Relaxed structures: Ca2Pd3Zn

In Ca2Pd3Zn, one Ca atom in 8 was replaced by Sr, Y or Zr. All runs used one cell of 24 atoms, in which the atoms and the lattice relaxed.

Ca2Pd3Zn (R-3m), relaxed in r2SCAN+SOC:
{"group": "R-3m", "cell": {"a": 5.599, "c": 12.35}, "sites": [["Ca", "6c", 0, 0, 0.3725], ["Pd", "9d", 0, 0.5, 0.5], ["Zn", "3a", 0, 0, 0]]}

Ca2Pd3Zn (R-3m), relaxed in HSE06:
{"group": "R-3m", "cell": {"a": 5.657, "c": 12.375}, "sites": [["Ca", "6c", 0, 0, 0.3719], ["Pd", "9d", 0, 0.5, 0.5], ["Zn", "3a", 0, 0, 0]]}

Ca2Pd3Zn (R-3m), relaxed in HISS:
{"group": "R-3m", "cell": {"a": 5.676, "c": 12.32}, "sites": [["Ca", "6c", 0, 0, 0.3711], ["Pd", "9d", 0, 0.5, 0.5], ["Zn", "3a", 0, 0, 0]]}

Sr substituting for Ca in Ca2Pd3Zn (R-3m), 1 in 8, relaxed in r2SCAN:
{"group": "R3m", "cell": {"a": 11.243, "c": 12.393}, "sites": [["Ca", "3a", 0, 0, 0.6308], ["Ca", "9b", 0.0029, 0.5015, 0.6271], ["Ca", "9b", 0.1667, 0.3334, 0.7059], ["Pd", "9b", 0.0839, 0.1678, 0.1638], ["Pd", "9b", 0.1664, 0.0832, 0.8335], ["Pd", "18c", 0.0005, 0.2528, 0.5009], ["Sr", "3a", 0, 0, 0.3743], ["Zn", "3a", 0, 0, 0.9995], ["Zn", "9b", 0.1678, 0.3356, 0.3332]]}

Sr substituting for Ca in Ca2Pd3Zn (R-3m), 1 in 8, relaxed in PBEsol:
{"group": "R3m", "cell": {"a": 11.127, "c": 12.336}, "sites": [["Ca", "3a", 0, 0, 0.6296], ["Ca", "9b", 0.0027, 0.5013, 0.6264], ["Ca", "9b", 0.1667, 0.3334, 0.7065], ["Pd", "9b", 0.0838, 0.1676, 0.1641], ["Pd", "9b", 0.1664, 0.0832, 0.8334], ["Pd", "18c", 0.0004, 0.2524, 0.5008], ["Sr", "3a", 0, 0, 0.3747], ["Zn", "3a", 0, 0, 0.9995], ["Zn", "9b", 0.1676, 0.3352, 0.3332]]}

Sr substituting for Ca in Ca2Pd3Zn (R-3m), 1 in 8, relaxed in r2SCAN+SOC:
{"group": "R3m", "cell": {"a": 11.24, "c": 12.395}, "sites": [["Ca", "3a", 0, 0, 0.6308], ["Ca", "9b", 0.0029, 0.5015, 0.627], ["Ca", "9b", 0.1667, 0.3334, 0.7059], ["Pd", "9b", 0.0839, 0.1678, 0.1638], ["Pd", "9b", 0.1664, 0.0832, 0.8335], ["Pd", "18c", 0.0005, 0.2528, 0.5009], ["Sr", "3a", 0, 0, 0.3743], ["Zn", "3a", 0, 0, 0.9995], ["Zn", "9b", 0.1678, 0.3356, 0.3332]]}

Sr substituting for Ca in Ca2Pd3Zn (R-3m), 1 in 8, relaxed in HSE06:
{"group": "R3m", "cell": {"a": 11.354, "c": 12.42}, "sites": [["Ca", "3a", 0, 0, 0.6317], ["Ca", "9b", 0.0031, 0.5015, 0.6277], ["Ca", "9b", 0.1667, 0.3335, 0.7052], ["Pd", "9b", 0.0839, 0.1677, 0.1639], ["Pd", "9b", 0.1664, 0.0832, 0.8336], ["Pd", "18c", 0.0004, 0.2528, 0.5007], ["Sr", "3a", 0, 0, 0.3738], ["Zn", "3a", 0, 0, 0.9995], ["Zn", "9b", 0.1678, 0.3356, 0.3331]]}

Sr substituting for Ca in Ca2Pd3Zn (R-3m), 1 in 8, relaxed in HISS:
{"group": "R3m", "cell": {"a": 11.392, "c": 12.368}, "sites": [["Ca", "3a", 0, 0, 0.6326], ["Ca", "9b", 0.0031, 0.5016, 0.6284], ["Ca", "9b", 0.1668, 0.3335, 0.7045], ["Pd", "9b", 0.0839, 0.1677, 0.164], ["Pd", "9b", 0.1665, 0.0832, 0.8336], ["Pd", "18c", 0.0004, 0.2527, 0.5006], ["Sr", "3a", 0, 0, 0.3733], ["Zn", "3a", 0, 0, 0.9995], ["Zn", "9b", 0.1678, 0.3356, 0.3331]]}

Y substituting for Ca in Ca2Pd3Zn (R-3m), 1 in 8, relaxed in r2SCAN:
{"group": "R3m", "cell": {"a": 11.196, "c": 12.363}, "sites": [["Ca", "3a", 0, 0, 0.6325], ["Ca", "9b", 0.0001, 0.5001, 0.3719], ["Ca", "9b", 0.0033, 0.5017, 0.6259], ["Pd", "9b", 0.0831, 0.1662, 0.1708], ["Pd", "9b", 0.1675, 0.0837, 0.8346], ["Pd", "18c", 0.0864, 0.4191, 0.164], ["Y", "3a", 0, 0, 0.3735], ["Zn", "3a", 0, 0, 0.0017], ["Zn", "9b", 0.1673, 0.3347, 0.3328]]}

Y substituting for Ca in Ca2Pd3Zn (R-3m), 1 in 8, relaxed in PBEsol:
{"group": "R3m", "cell": {"a": 11.082, "c": 12.311}, "sites": [["Ca", "3a", 0, 0, 0.6317], ["Ca", "9b", 0.0001, 0.5, 0.3726], ["Ca", "9b", 0.0033, 0.5016, 0.6253], ["Pd", "9b", 0.0831, 0.1662, 0.1708], ["Pd", "9b", 0.1674, 0.0837, 0.8346], ["Pd", "18c", 0.0863, 0.419, 0.164], ["Y", "3a", 0, 0, 0.3743], ["Zn", "3a", 0, 0, 0.0018], ["Zn", "9b", 0.1674, 0.3349, 0.3327]]}

Y substituting for Ca in Ca2Pd3Zn (R-3m), 1 in 8, relaxed in r2SCAN+SOC:
{"group": "R3m", "cell": {"a": 11.193, "c": 12.365}, "sites": [["Ca", "3a", 0, 0, 0.6325], ["Ca", "9b", 0.0001, 0.5001, 0.3719], ["Ca", "9b", 0.0033, 0.5017, 0.6258], ["Pd", "9b", 0.0831, 0.1662, 0.1708], ["Pd", "9b", 0.1675, 0.0837, 0.8346], ["Pd", "18c", 0.0864, 0.4191, 0.164], ["Y", "3a", 0, 0, 0.3736], ["Zn", "3a", 0, 0, 0.0017], ["Zn", "9b", 0.1673, 0.3347, 0.3328]]}

Y substituting for Ca in Ca2Pd3Zn (R-3m), 1 in 8, relaxed in HSE06:
{"group": "R3m", "cell": {"a": 11.308, "c": 12.379}, "sites": [["Ca", "3a", 0, 0, 0.6333], ["Ca", "9b", 0.0003, 0.5001, 0.3709], ["Ca", "9b", 0.0032, 0.5016, 0.6267], ["Pd", "9b", 0.0829, 0.1659, 0.1716], ["Pd", "9b", 0.1675, 0.0838, 0.8348], ["Pd", "18c", 0.087, 0.4196, 0.1637], ["Y", "3a", 0, 0, 0.3726], ["Zn", "3a", 0, 0, 0.0019], ["Zn", "9b", 0.1674, 0.3348, 0.3327]]}

Y substituting for Ca in Ca2Pd3Zn (R-3m), 1 in 8, relaxed in HISS:
{"group": "R3m", "cell": {"a": 11.346, "c": 12.329}, "sites": [["Ca", "3a", 0, 0, 0.6341], ["Ca", "9b", 0.0004, 0.5002, 0.3702], ["Ca", "9b", 0.0033, 0.5016, 0.6273], ["Pd", "9b", 0.0829, 0.1659, 0.1716], ["Pd", "9b", 0.1675, 0.0838, 0.8349], ["Pd", "18c", 0.0871, 0.4197, 0.1637], ["Y", "3a", 0, 0, 0.3718], ["Zn", "3a", 0, 0, 0.002], ["Zn", "9b", 0.1674, 0.3348, 0.3327]]}

Zr substituting for Ca in Ca2Pd3Zn (R-3m), 1 in 8, relaxed in r2SCAN:
{"group": "R3m", "cell": {"a": 11.154, "c": 12.317}, "sites": [["Ca", "3a", 0, 0, 0.6289], ["Ca", "9b", 0.0002, 0.5001, 0.3716], ["Ca", "9b", 0.0019, 0.5009, 0.6261], ["Pd", "9b", 0.0825, 0.1649, 0.176], ["Pd", "9b", 0.1674, 0.0837, 0.8349], ["Pd", "18c", 0.0896, 0.4217, 0.1622], ["Zn", "3a", 0, 0, 0.0035], ["Zn", "9b", 0.1673, 0.3347, 0.3331], ["Zr", "3a", 0, 0, 0.3689]]}

Zr substituting for Ca in Ca2Pd3Zn (R-3m), 1 in 8, relaxed in PBEsol:
{"group": "R3m", "cell": {"a": 11.04, "c": 12.268}, "sites": [["Ca", "3a", 0, 0, 0.6294], ["Ca", "9b", 0.0018, 0.5009, 0.6254], ["Ca", "9b", 0.1667, 0.3334, 0.7057], ["Pd", "9b", 0.0825, 0.1649, 0.1758], ["Pd", "9b", 0.1675, 0.0838, 0.835], ["Pd", "18c", 0.0895, 0.4217, 0.1619], ["Zn", "3a", 0, 0, 0.0035], ["Zn", "9b", 0.1677, 0.3354, 0.3327], ["Zr", "3a", 0, 0, 0.3714]]}

Zr substituting for Ca in Ca2Pd3Zn (R-3m), 1 in 8, relaxed in r2SCAN+SOC:
{"group": "R3m", "cell": {"a": 11.151, "c": 12.319}, "sites": [["Ca", "3a", 0, 0, 0.6289], ["Ca", "9b", 0.0002, 0.5001, 0.3717], ["Ca", "9b", 0.0019, 0.5009, 0.6261], ["Pd", "9b", 0.0825, 0.1649, 0.1761], ["Pd", "9b", 0.1674, 0.0837, 0.8349], ["Pd", "18c", 0.0896, 0.4217, 0.1622], ["Zn", "3a", 0, 0, 0.0035], ["Zn", "9b", 0.1673, 0.3347, 0.3331], ["Zr", "3a", 0, 0, 0.3691]]}

Zr substituting for Ca in Ca2Pd3Zn (R-3m), 1 in 8, relaxed in HSE06:
{"group": "R3m", "cell": {"a": 11.273, "c": 12.309}, "sites": [["Ca", "3a", 0, 0, 0.6286], ["Ca", "9b", 0.001, 0.5005, 0.3706], ["Ca", "9b", 0.0021, 0.5011, 0.6269], ["Pd", "9b", 0.0822, 0.1644, 0.1775], ["Pd", "9b", 0.1673, 0.0837, 0.8352], ["Pd", "18c", 0.0902, 0.4222, 0.1618], ["Zn", "3a", 0, 0, 0.0041], ["Zn", "9b", 0.1676, 0.3352, 0.3333], ["Zr", "3a", 0, 0, 0.366]]}

Zr substituting for Ca in Ca2Pd3Zn (R-3m), 1 in 8, relaxed in HISS:
{"group": "R3m", "cell": {"a": 11.317, "c": 12.241}, "sites": [["Ca", "3a", 0, 0, 0.6287], ["Ca", "9b", 0.0013, 0.5007, 0.3698], ["Ca", "9b", 0.0025, 0.5012, 0.6276], ["Pd", "9b", 0.0821, 0.1643, 0.1778], ["Pd", "9b", 0.1673, 0.0836, 0.8352], ["Pd", "18c", 0.0902, 0.4222, 0.162], ["Zn", "3a", 0, 0, 0.0041], ["Zn", "9b", 0.1675, 0.335, 0.3334], ["Zr", "3a", 0, 0, 0.3641]]}
